Crystal record: Ti2Ru3AgAl2 (P4/mmm)

This crystal was derived from Ti2Ru3IrAl2 (P4/mmm; itself made from RuAl by substitution) by replacing Ir by Ag.

Method
We optimised the atoms and lattice with plane-wave r2SCAN, keeping the symmetry. For comparison we relaxed it with the hybrid HSE06 and PBEsol.

Computing times, on virtual CPUs of a shared Intel Xeon server
Method | k-points | One run
r2SCAN | 13×13×3 | 59 s on 1 CPU
PBEsol | 13×13×3 | 29 s on 1 CPU
r2SCAN+SOC | 13×13×3 | 2.4 min on 4 CPUs
HSE06 | 11×11×3 | 55 s on 6 CPUs
One run is the wall time to compute the 8-atom cell from scratch, at fixed geometry with those k-points, plus any analysis of its bands, orbitals and charges, which differs between methods.

The resistivity is only the part that phonons cause in a perfect, ordered crystal, by the Boltzmann equation with harmonic phonons and no thermal expansion. In tests, half of 74 compounds measured 1.1 to 2 times r2SCAN's value, or 1.2 to 2.1 times PBEsol's, in part from their defects. A quarter measured more, carbides often several times as much, and a few about a third less than was computed. The mean over directions is the inverse of the mean conductivity, and is near a polycrystal's value. HSE06 tends to make a metal's bands too wide and its moments too large, so a GGA is often nearer to measurement.

Properties
Formation energy (eV/atom): r2SCAN gives −0.676, HSE06 gives −0.810, PBEsol gives −0.615
Volume per atom (Å³): r2SCAN gives 14.47, HSE06 gives 14.38, PBEsol gives 14.25
Resistivity from phonons at 300 K (mean over directions), in μΩ cm: r2SCAN gives 16.4, PBEsol gives 17.2
Bulk modulus (GPa): PBEsol gives 190

It has no band gap in r2SCAN. It has none in HSE06 either.

Stability
At 0 K, r2SCAN finds no imaginary vibration in a supercell of 256 atoms.

Structure
Tetragonal, P4/mmm (No. 123), with a = 3.084 Å, c = 12.173 Å
Al 2g (0, 0, 0.1382)
Ti 2g (0, 0, 0.3740)
Ru 2h (1/2, 1/2, 0.2501), 1d (1/2, 1/2, 1/2)
Ag 1c (1/2, 1/2, 0)